Relaxed structures from a DFT study of Sn on Si's site in Si3N4 (P63/m)

They can include metastable forms and reference structures, such as a clean host or a free molecule. Learned potentials proposed many of the starting structures, and made any amorphous part.

A periodic cell (N48Si35Sn, charge -1, net moment 1 μB), relaxed in DD-RSH-CAM:
84
Lattice="3.8028 -6.5866 5.8122 -7.6055 0 5.8122 -3.8028 -6.5866 -5.8122" pbc="T T T"
N -2.81 -8.724 -2.188
N -2.4 -4.607 -2.194
N -6.247 -6.433 -2.139
Si -4.016 -3.92 -2.101
N -1.26 -10.93 -1.011
Si -3.584 -9.274 -0.73
N -5.175 -8.563 -0.722
N -8.983 -6.79 -0.738
N -1.412 -6.791 -0.726
Si -6.157 -5.439 -0.72
Si -1.577 -5.07 -0.727
N -1.367 -1.942 -0.725
N -4.742 -4.458 -0.64
Sn -0.216 -10.838 0.733
N -7.602 -8.776 0.705
N -2.787 -8.769 0.725
N 0.015 -8.746 0.731
Si -6.009 -8.107 0.728
Si -1.355 -7.764 0.726
Si -8.976 -7.724 0.724
N -6.175 -6.381 0.74
N -2.378 -4.603 0.738
N -3.781 -2.188 0.74
Si -2.201 -1.48 0.727
Si -3.956 -3.91 0.765
Si -5.448 -11.662 2.175
N -3.881 -10.979 2.167
Si -3.587 -9.273 2.18
N -5.177 -8.559 2.175
N -8.982 -6.793 2.187
N -1.409 -6.794 2.176
Si -6.159 -5.44 2.194
Si 1.39 -5.435 2.157
Si -9.068 -5.061 2.202
Si -1.564 -5.075 2.186
N -4.765 -4.429 2.187
N 0.017 -4.381 2.187
Si -7.376 -2.666 2.188
Si 0.213 -2.661 2.175
N -1.373 -1.958 2.176
Si -2.524 -12.027 2.254
N -7.493 -4.382 2.268
N -1.262 -10.932 2.483
N -6.245 -11.212 3.647
Si -7.845 -10.489 3.557
N -7.602 -8.779 3.605
N -2.806 -8.71 3.628
Si -6.006 -8.116 3.632
Si 1.585 -8.122 3.621
Si -8.986 -7.744 3.638
Si -1.374 -7.748 3.623
N -6.165 -6.391 3.637
N 1.334 -6.418 3.586
N -2.424 -4.629 3.63
Si -3.997 -3.919 3.629
N -6.579 -2.156 3.643
N -3.799 -2.213 3.622
Si -2.212 -1.543 3.642
Si -5.169 -1.159 3.633
N 0.001 -8.797 3.669
N -3.689 -10.965 4.992
Si 1.283 -5.44 5.014
Si -5.269 -11.644 5.053
Si -3.577 -9.247 5.077
N -5.162 -8.557 5.077
N -1.406 -6.803 5.086
Si -6.217 -5.434 5.08
Si -1.625 -5.084 5.089
N -7.595 -4.385 5.097
N -4.826 -4.4 5.056
N -0.069 -4.39 5.084
Si -7.391 -2.664 5.088
N -5.811 -11.071 6.534
N -2.771 -8.764 6.54
Si -6.021 -8.126 6.535
Si -1.368 -7.749 6.538
N -6.171 -6.378 6.521
N 1.373 -6.337 6.539
N -2.468 -4.643 6.527
Si -4.024 -3.902 6.497
N -6.58 -2.16 6.537
N -4.818 -4.413 7.917
N -5.153 -8.545 7.997
N -1.412 -6.799 7.99

A periodic cell (N48Si35Sn, charge -2), relaxed in DD-RSH-CAM:
84
Lattice="3.8028 -6.5866 5.8122 -7.6055 0 5.8122 -3.8028 -6.5866 -5.8122" pbc="T T T"
N -2.803 -8.741 -2.181
N -2.379 -4.582 -2.213
N -6.305 -6.411 -2.145
N -1.113 -11.141 -0.83
Si -3.604 -9.237 -0.719
N -5.197 -8.535 -0.728
N -8.963 -6.776 -0.729
N -1.461 -6.769 -0.737
Si -6.167 -5.426 -0.728
Si -1.589 -5.059 -0.744
N -4.749 -4.45 -0.724
N -1.392 -1.944 -0.73
Sn -0.118 -12.248 0.724
N -7.606 -8.765 0.72
N -2.827 -8.721 0.723
N 0.011 -8.643 0.736
Si -6.02 -8.087 0.733
Si -1.341 -7.762 0.725
Si -8.981 -7.719 0.734
N -6.176 -6.362 0.738
N -2.393 -4.58 0.722
Si -3.981 -3.911 0.713
N -3.813 -2.192 0.726
Si -2.237 -1.494 0.72
Si -2.539 -12.003 2.233
Si -5.446 -11.638 2.194
N -3.876 -10.942 2.185
Si -3.607 -9.233 2.169
N -5.201 -8.538 2.186
N -8.955 -6.782 2.199
N -1.473 -6.769 2.183
Si -6.169 -5.424 2.193
Si 1.394 -5.423 2.166
Si -1.586 -5.064 2.179
Si -9.068 -5.024 2.181
N -7.497 -4.352 2.235
N -4.77 -4.419 2.17
N 0.001 -4.377 2.184
Si 0.207 -2.665 2.178
Si -7.386 -2.631 2.188
N -1.389 -1.949 2.174
N -1.099 -11.148 2.29
Si -0.21 -10.533 3.569
N -7.617 -8.79 3.642
N -0.026 -8.809 3.643
N -2.793 -8.736 3.617
Si 1.554 -8.122 3.602
Si -1.379 -7.736 3.606
N -6.176 -6.372 3.642
N 1.273 -6.415 3.587
N -2.432 -4.596 3.63
Si -4.007 -3.899 3.626
N -3.815 -2.195 3.611
Si -2.235 -1.517 3.635
Si -5.176 -1.134 3.64
N -6.219 -11.195 3.671
Si -7.839 -10.515 3.702
Si -6.028 -8.11 3.659
Si -8.983 -7.736 3.651
N -6.586 -2.135 3.651
N -3.697 -10.94 5.039
Si 1.26 -5.426 5.022
Si -5.27 -11.606 5.09
Si -3.582 -9.221 5.078
N -5.157 -8.535 5.084
N -1.432 -6.785 5.076
Si -6.209 -5.411 5.093
Si -1.634 -5.061 5.088
N -7.602 -4.374 5.085
N -4.819 -4.373 5.07
N -0.073 -4.357 5.074
Si -7.403 -2.657 5.092
N -5.947 -11.128 6.543
N -2.776 -8.736 6.54
Si -6.072 -8.11 6.538
Si -1.377 -7.723 6.534
N 1.214 -6.363 6.538
N -6.105 -6.326 6.528
N -2.467 -4.621 6.542
Si -4.037 -3.892 6.549
N -6.552 -2.215 6.542
N -5.154 -8.524 7.997
N -1.429 -6.778 7.994
N -4.811 -4.395 8.004

A periodic cell (N48Si35Sn, charge -3, net moment 1 μB), relaxed in DD-RSH-CAM:
84
Lattice="3.8028 -6.5866 5.8122 -7.6055 0 5.8122 -3.8028 -6.5866 -5.8122" pbc="T T T"
N -2.808 -8.719 -2.191
N -6.279 -6.414 -2.157
N -2.395 -4.577 -2.207
N -1.191 -10.996 -0.824
Si -3.582 -9.255 -0.725
N -5.184 -8.543 -0.73
N -8.905 -6.793 -0.73
N -1.456 -6.762 -0.739
Si -6.176 -5.424 -0.74
Si -1.596 -5.05 -0.748
N -4.76 -4.442 -0.719
N -1.408 -1.974 -0.727
Sn -0.049 -12.412 0.745
N -7.585 -8.78 0.714
N -2.835 -8.708 0.724
N 0.017 -8.622 0.739
Si -6.004 -8.089 0.731
Si -1.344 -7.762 0.723
Si -8.945 -7.727 0.736
N -6.165 -6.364 0.731
N -2.399 -4.587 0.726
Si -3.988 -3.913 0.713
N -3.82 -2.193 0.729
Si -2.244 -1.496 0.719
Si -2.513 -11.983 2.227
Si -5.454 -11.644 2.197
N -3.888 -10.955 2.178
Si -3.592 -9.253 2.171
N -5.186 -8.538 2.185
N -8.876 -6.794 2.199
N -1.473 -6.764 2.184
Si -6.188 -5.427 2.192
Si 1.402 -5.41 2.177
Si -1.582 -5.058 2.18
Si -9.11 -5.044 2.177
N -7.518 -4.361 2.242
N -4.783 -4.419 2.17
N 0.004 -4.367 2.184
Si -7.395 -2.646 2.188
Si 0.209 -2.649 2.174
N -1.409 -1.987 2.168
N -1.171 -11.021 2.282
Si -0.235 -10.523 3.554
N -7.605 -8.785 3.637
N -2.803 -8.725 3.626
Si 1.554 -8.116 3.609
Si -8.97 -7.737 3.65
Si -1.383 -7.737 3.606
N -6.166 -6.369 3.647
N 1.298 -6.407 3.595
N -2.438 -4.607 3.631
Si -4.008 -3.902 3.622
N -3.809 -2.2 3.606
N -6.585 -2.144 3.648
Si -2.225 -1.52 3.634
Si -5.172 -1.142 3.641
N -6.235 -11.197 3.663
Si -7.859 -10.505 3.722
N -0.025 -8.797 3.653
Si -6.023 -8.108 3.652
N -3.717 -10.952 5.029
Si 1.296 -5.402 5.029
Si -5.31 -11.625 5.089
Si -3.592 -9.237 5.078
N -5.156 -8.528 5.084
N -1.444 -6.792 5.079
Si -6.211 -5.407 5.096
Si -1.634 -5.069 5.089
N -7.603 -4.368 5.09
N -4.819 -4.371 5.067
N -0.081 -4.369 5.077
Si -7.403 -2.647 5.093
N -5.952 -11.131 6.539
N -2.782 -8.748 6.541
Si -6.067 -8.102 6.54
Si -1.386 -7.729 6.536
N 1.228 -6.362 6.538
N -6.097 -6.316 6.534
N -2.473 -4.641 6.539
Si -4.032 -3.899 6.548
N -6.538 -2.21 6.539
N -5.154 -8.517 8
N -1.44 -6.788 7.996
N -4.808 -4.385 7.999

A periodic cell (N48Si35Sn, charge -4), relaxed in DD-RSH-CAM:
84
Lattice="3.8028 -6.5866 5.8122 -7.6055 0 5.8122 -3.8028 -6.5866 -5.8122" pbc="T T T"
N -2.8 -8.741 -2.194
N -2.411 -4.596 -2.234
N -6.279 -6.377 -2.134
N -1.185 -11.098 -0.872
N -1.456 -6.792 -0.752
Si -1.637 -5.078 -0.777
Si -3.61 -9.221 -0.723
N -5.149 -8.43 -0.722
N -8.936 -6.783 -0.71
Si -6.153 -5.397 -0.708
N -4.75 -4.407 -0.708
N -1.393 -1.915 -0.732
Sn -0.142 -12.185 0.667
N -7.574 -8.748 0.733
N -2.81 -8.742 0.724
N 0.032 -8.705 0.681
Si -6.013 -8.045 0.735
Si -1.313 -7.813 0.704
Si -8.956 -7.741 0.739
N -2.41 -4.599 0.667
N -3.809 -2.165 0.718
Si -2.243 -1.462 0.718
N -6.159 -6.32 0.759
Si -3.987 -3.895 0.775
N -1.407 -6.821 2.125
Si -1.531 -5.122 2.06
N 0.031 -4.373 2.119
Si -2.532 -11.982 2.243
N -3.866 -10.932 2.25
Si -3.6 -9.228 2.176
N -5.179 -8.508 2.185
N -8.966 -6.785 2.196
Si -6.117 -5.368 2.223
Si -9.065 -5.032 2.186
N -4.742 -4.375 2.235
N -7.499 -4.339 2.246
Si 0.209 -2.664 2.164
Si -7.377 -2.619 2.196
N -1.376 -1.912 2.169
Si -5.41 -11.699 2.314
N -1.1 -11.116 2.283
N -2.38 -4.723 3.416
Si -7.857 -10.534 3.643
Si -0.222 -10.504 3.576
N -7.608 -8.802 3.625
N -0.025 -8.781 3.642
N -2.782 -8.715 3.62
Si -6.033 -8.103 3.648
Si 1.55 -8.084 3.604
Si -8.973 -7.754 3.634
Si -1.379 -7.68 3.625
N -6.221 -6.377 3.637
N 1.259 -6.383 3.573
N -3.769 -2.192 3.634
Si -2.221 -1.486 3.644
N -6.222 -11.216 3.75
N -6.594 -2.121 3.663
Si -5.137 -1.18 3.667
Si -3.813 -3.925 3.867
Si 1.162 -5.376 5.002
Si -5.259 -11.615 5.131
N -3.694 -10.922 5.067
Si -3.571 -9.199 5.083
N -5.147 -8.52 5.075
N -1.47 -6.717 5.076
Si -6.296 -5.42 5.09
Si -1.866 -4.861 5.086
N -7.678 -4.375 5.068
N -4.992 -4.363 5.07
N -0.169 -4.302 5.073
Si -7.409 -2.663 5.092
Si -3.855 -3.921 6.333
N -2.777 -8.705 6.55
Si -6.072 -8.113 6.53
Si -1.372 -7.669 6.524
N -6.154 -6.347 6.522
N 1.199 -6.323 6.534
N -6.566 -2.185 6.533
N -5.942 -11.116 6.564
N -2.435 -4.769 6.748
Si -6.155 -5.386 7.947
N -4.767 -4.384 7.937
N -5.154 -8.505 8
N -1.36 -6.819 8.05

A periodic cell (N48Si35Sn, charge +1, net moment 1 μB), relaxed in DD-RSH-CAM:
84
Lattice="3.8028 -6.5866 5.8122 -7.6055 0 5.8122 -3.8028 -6.5866 -5.8122" pbc="T T T"
N -2.796 -8.756 -2.174
N -2.404 -4.599 -2.187
N -6.254 -6.424 -2.137
Si -4.013 -3.952 -2.115
N -1.144 -11.072 -0.942
Si -3.604 -9.285 -0.734
N -5.175 -8.563 -0.712
N -8.981 -6.818 -0.737
N -1.451 -6.758 -0.732
Si -6.2 -5.45 -0.709
Si -1.578 -5.024 -0.726
N -4.791 -4.436 -0.673
N -1.388 -1.956 -0.747
Sn -0.277 -10.576 0.729
N -7.595 -8.785 0.749
N -2.759 -8.804 0.731
N 0.032 -8.556 0.724
Si -6.011 -8.107 0.737
Si -8.975 -7.745 0.729
Si -1.494 -7.628 0.729
N -6.183 -6.387 0.744
N -2.4 -4.588 0.734
N -3.795 -2.196 0.696
Si -2.209 -1.512 0.72
Si -3.992 -3.911 0.751
Si -2.516 -12.073 2.231
Si -5.424 -11.676 2.168
N -3.848 -10.991 2.171
Si -3.607 -9.287 2.193
N -5.184 -8.561 2.194
N -8.976 -6.821 2.204
N -1.456 -6.76 2.191
Si -6.188 -5.437 2.187
Si 1.385 -5.395 2.173
Si -9.12 -5.097 2.206
Si -1.581 -5.027 2.192
N -7.555 -4.395 2.211
N -4.795 -4.418 2.185
N 0.009 -4.367 2.185
Si -7.368 -2.684 2.183
Si 0.207 -2.651 2.175
N -1.379 -1.959 2.178
N -1.14 -11.082 2.396
N -0.015 -8.811 3.518
N -6.227 -11.221 3.635
Si -7.812 -10.523 3.574
N -2.792 -8.763 3.628
Si -5.999 -8.094 3.65
Si 1.584 -8.117 3.603
Si -1.399 -7.746 3.619
N -6.183 -6.377 3.644
N 1.33 -6.414 3.578
N -2.424 -4.608 3.637
Si -4.002 -3.91 3.625
N -6.583 -2.164 3.631
N -3.796 -2.21 3.616
Si -2.214 -1.541 3.645
Si -5.167 -1.169 3.625
Si -9 -7.749 3.652
N -7.601 -8.794 3.762
Si 1.288 -5.482 5.034
Si -5.325 -11.689 5.059
N -3.757 -10.983 5.058
Si -3.569 -9.276 5.086
N -5.151 -8.546 5.093
N -1.402 -6.81 5.074
Si -6.21 -5.388 5.067
Si -1.618 -5.084 5.085
N -7.596 -4.367 5.088
N -4.817 -4.38 5.062
N -0.042 -4.403 5.088
Si -7.396 -2.648 5.08
N -6.05 -11.272 6.54
N -2.775 -8.771 6.538
Si -5.879 -7.982 6.533
Si -1.376 -7.752 6.531
N 1.402 -6.37 6.535
N -6.132 -6.305 6.524
N -2.452 -4.645 6.53
Si -4.011 -3.907 6.51
N -6.595 -2.149 6.536
N -5.154 -8.546 7.977
N -1.398 -6.806 7.982
N -4.816 -4.387 7.95

A periodic cell (N48Si35Sn, charge +2), relaxed in DD-RSH-CAM:
84
Lattice="3.8028 -6.5866 5.8122 -7.6055 0 5.8122 -3.8028 -6.5866 -5.8122" pbc="T T T"
N -2.799 -8.752 -2.187
N -6.26 -6.443 -2.151
N -2.408 -4.53 -2.204
N -1.198 -11.042 -0.919
Si -3.657 -9.29 -0.794
N -1.512 -6.737 -0.789
Si -1.548 -5 -0.812
N -5.184 -8.545 -0.711
N -9.031 -6.735 -0.703
Si -6.222 -5.46 -0.727
N -4.794 -4.465 -0.707
N -1.361 -2.001 -0.731
Sn -0.94 -9.991 0.722
N -7.629 -8.782 0.747
N -2.776 -8.692 0.719
Si -6.046 -8.109 0.735
Si -8.994 -7.707 0.728
Si -2.169 -7.002 0.724
N -6.196 -6.388 0.738
N -2.483 -4.953 0.737
Si -4.042 -3.978 0.745
N -3.745 -2.275 0.71
Si -2.187 -1.532 0.718
N -3.849 -10.987 2.144
Si -2.521 -12.097 2.223
Si -3.649 -9.294 2.242
N -5.18 -8.534 2.181
N -9.04 -6.742 2.169
N -1.492 -6.748 2.23
Si 1.378 -5.484 2.161
Si -6.228 -5.45 2.195
Si -9.166 -4.992 2.172
N -4.807 -4.456 2.201
N -7.562 -4.377 2.221
N 0.019 -4.392 2.175
Si -7.272 -2.68 2.217
Si 0.224 -2.669 2.165
N -1.385 -2.02 2.178
Si -1.552 -5.012 2.282
N -1.175 -11.069 2.351
N 0.022 -8.802 3.519
N -6.241 -11.179 3.616
Si -7.844 -10.516 3.593
Si -0.23 -10.515 3.646
N -2.712 -8.808 3.592
Si 1.637 -8.133 3.606
Si -1.346 -7.763 3.626
Si -9 -7.733 3.607
N -6.25 -6.394 3.639
N 1.308 -6.438 3.598
Si -2.227 -1.558 3.634
N -7.613 -8.778 3.721
Si -5.991 -8.097 3.659
N -2.436 -4.582 3.673
Si -4.043 -3.916 3.656
N -6.497 -2.21 3.681
N -3.808 -2.211 3.653
Si -5.156 -1.132 3.664
N -3.757 -10.971 5.035
N -4.963 -8.417 5.016
Si 1.278 -5.505 5.035
Si -5.371 -11.584 5.054
Si -3.48 -9.275 5.069
N -1.381 -6.825 5.087
Si -6.229 -5.478 5.098
Si -1.634 -5.099 5.117
N -7.584 -4.388 5.123
N -4.837 -4.45 5.093
N -0.051 -4.4 5.106
Si -7.357 -2.667 5.095
N -6.104 -10.953 6.521
N -6.67 -9.601 6.531
N -2.685 -8.826 6.542
Si -5.71 -8.154 6.538
Si -1.317 -7.779 6.547
N -6.252 -6.493 6.532
N 1.357 -6.406 6.533
N -2.466 -4.638 6.542
Si -4.04 -3.921 6.528
N -6.58 -2.159 6.547
N -1.383 -6.81 7.993
Si -1.636 -5.091 7.98
N -4.838 -4.443 7.955
N -4.952 -8.414 8.052

A periodic cell (N48Si35Sn, charge +1, net moment 1 μB), relaxed in DD-RSH-CAM:
84
Lattice="3.8028 -6.5866 5.8122 -7.6055 0 5.8122 -3.8028 -6.5866 -5.8122" pbc="T T T"
N -2.797 -8.77 -2.173
Si -1.418 -7.707 -2.154
N -2.388 -4.503 -2.191
N -6.248 -6.448 -2.139
N -1.177 -11.067 -0.918
Si -3.649 -9.335 -0.784
Si -1.558 -4.988 -0.763
N -5.175 -8.571 -0.706
N -9.032 -6.737 -0.695
N -1.575 -6.724 -0.738
Si -6.201 -5.455 -0.72
N -4.782 -4.449 -0.697
N -1.353 -1.987 -0.732
Sn -0.949 -10.007 0.727
N -2.743 -8.845 0.719
Si -6.029 -8.109 0.736
Si -8.99 -7.706 0.746
Si -2.462 -7.036 0.724
N -6.206 -6.39 0.74
N -2.409 -4.664 0.738
Si -4.008 -3.931 0.745
N -3.765 -2.224 0.707
Si -2.186 -1.535 0.721
N -7.62 -8.778 0.751
Si -2.502 -12.109 2.228
N -3.851 -11.026 2.163
Si -3.644 -9.337 2.229
N -5.178 -8.564 2.18
N -9.048 -6.739 2.189
N -1.553 -6.738 2.174
Si 1.381 -5.485 2.16
Si -6.206 -5.445 2.189
Si -9.159 -4.987 2.191
Si -1.562 -5.004 2.232
N -7.548 -4.38 2.221
N -4.796 -4.437 2.192
N 0.032 -4.398 2.182
Si -7.269 -2.683 2.215
Si 0.229 -2.678 2.172
N -1.37 -2 2.184
N -1.148 -11.098 2.357
N 0.009 -8.792 3.501
N -6.238 -11.171 3.62
Si -7.846 -10.51 3.598
Si -0.22 -10.513 3.65
N -2.716 -8.825 3.577
Si 1.631 -8.141 3.604
Si -1.372 -7.741 3.572
N -6.225 -6.395 3.632
N 1.314 -6.446 3.592
Si -4.029 -3.913 3.649
Si -2.214 -1.562 3.642
N -7.622 -8.765 3.736
Si -5.991 -8.103 3.653
N -2.423 -4.566 3.657
N -6.496 -2.21 3.682
N -3.802 -2.205 3.654
Si -5.155 -1.133 3.667
N -3.747 -10.975 5.037
N -4.964 -8.427 5.01
Si 1.291 -5.517 5.033
Si -5.363 -11.584 5.059
Si -3.477 -9.278 5.06
N -1.415 -6.827 5.06
Si -6.22 -5.477 5.093
Si -1.641 -5.106 5.096
N -7.569 -4.395 5.112
N -4.824 -4.449 5.088
N -0.053 -4.437 5.092
Si -7.356 -2.674 5.097
N -6.087 -10.955 6.529
N -6.671 -9.608 6.526
N -2.695 -8.819 6.537
Si -5.709 -8.162 6.534
Si -1.336 -7.761 6.53
N -6.229 -6.494 6.528
N 1.367 -6.409 6.535
N -2.46 -4.642 6.536
Si -4.031 -3.917 6.526
N -6.574 -2.162 6.552
N -1.407 -6.814 7.994
Si -1.641 -5.099 7.982
N -4.828 -4.444 7.952
N -4.953 -8.424 8.05
